Computed properties of ZnCdGaNO2 (P21)

This crystal was built from Zn2GaNO2 (Cmc21) by replacing 50% of the Zn by Cd in an ordered pattern.

Method
VASP relaxed the cell in HSE06, with PBE PAW potentials (N, O, Zn, Ga_d, Cd), a 520 eV cutoff, Gaussian smearing of 0.02 eV, 25% exact exchange screened at 0.2 1/Å, and energies, forces and stresses corrected to twice the k-points along each axis by r2SCAN's change. A copy was also relaxed with r2SCAN (VASP) and the machine-learned potential SevenNet-l3i5.

Computing times, on virtual CPUs of a shared Intel Xeon server
Method | k-points | One run
HSE06 (VASP) | 3×3×3 | 13 min on 16 CPUs
r2SCAN (VASP) | 6×6×5 | 5 min on 16 CPUs
rMS-RPBEl (VASP) | 6×6×5 | 8.7 min on 6 CPUs
M06 (VASP) | 3×3×3 | 14 min on 16 CPUs
SevenNet-l3i5 | n/a | 1.3 s on 1 CPU
One run is the wall time to compute the 12-atom cell from scratch, at fixed geometry with those k-points, plus any analysis of its bands, orbitals and charges, which differs between methods. Semilocal runs correct the energies, forces and stresses of HSE06 (VASP) for a coarse k-mesh, and a single run's time leaves them out.

The HSE06 k-mesh is coarse, which can put its gap about 0.05 eV off.

Structure
The crystal is monoclinic (P21). Its primitive cell in extended XYZ format, in Å:
12
Lattice="4.9652 -2.8863 0 5.0069 2.9583 0 0 0 5.3855" pbc="T T T"
N 4.834 -0.786 0.775
N 5.138 0.858 3.467
O 6.438 -1.954 3.136
O 3.534 2.026 0.444
O 3.386 -1.717 3.349
O 6.586 1.789 0.656
Cd 6.557 -1.911 0.028
Cd 3.415 1.983 2.721
Zn 3.371 -1.847 0
Zn 6.601 1.919 2.693
Ga 4.945 -0.846 2.663
Ga 5.027 0.918 5.356

Properties
Band gap (eV): HSE06 gives 1.91, r2SCAN gives 0.96
Formation energy (eV/atom): HSE06 gives −1.059, r2SCAN gives −1.174, SevenNet-l3i5 gives −0.988
Volume per atom (Å³): HSE06 gives 13.08, r2SCAN gives 13.04, SevenNet-l3i5 gives 13.50
Bulk modulus (GPa): SevenNet-l3i5 gives 128

In HSE06 the gap is direct; the valence edge is mainly N p and O p. M06 typically makes a semiconductor's gap 0.5 eV too wide. The hybrid M06 in the program VASP disagrees on the band gap, giving 2.47 eV.

Stability
At 0 K, SevenNet-l3i5 finds no imaginary vibration in a supercell of 24 atoms.